Relaxed structures: TaVS5

Hydrostatic pressure was applied to TaVS5. The atoms and the lattice relaxed at each pressure.

TaVS5 (I4mm), at 1.5 GPa, relaxed in PBEsol (Quantum ESPRESSO):
{"group": "I4mm", "cell": {"a": 6.235, "c": 10.823}, "sites": [["S", "2a", 0, 0, 0.0054], ["S", "8c", 0.2443, 0.2443, 0.2481], ["Ta", "2a", 0, 0, 0.7995], ["V", "2a", 0, 0, 0.2027]]}

TaVS5 (I4mm), at 4.5 GPa, relaxed in PBEsol (Quantum ESPRESSO):
{"group": "I4mm", "cell": {"a": 6.252, "c": 10.125}, "sites": [["S", "2a", 0, 0, 0.0049], ["S", "8c", 0.2435, 0.2435, 0.249], ["Ta", "2a", 0, 0, 0.7881], ["V", "2a", 0, 0, 0.211]]}

TaVS5 (I4mm), at 6 GPa, relaxed in PBEsol (Quantum ESPRESSO):
{"group": "I4mm", "cell": {"a": 6.307, "c": 9.362}, "sites": [["S", "2a", 0, 0, 0.0038], ["S", "8c", 0.2432, 0.2432, 0.2504], ["Ta", "2a", 0, 0, 0.7716], ["V", "2a", 0, 0, 0.2232]]}
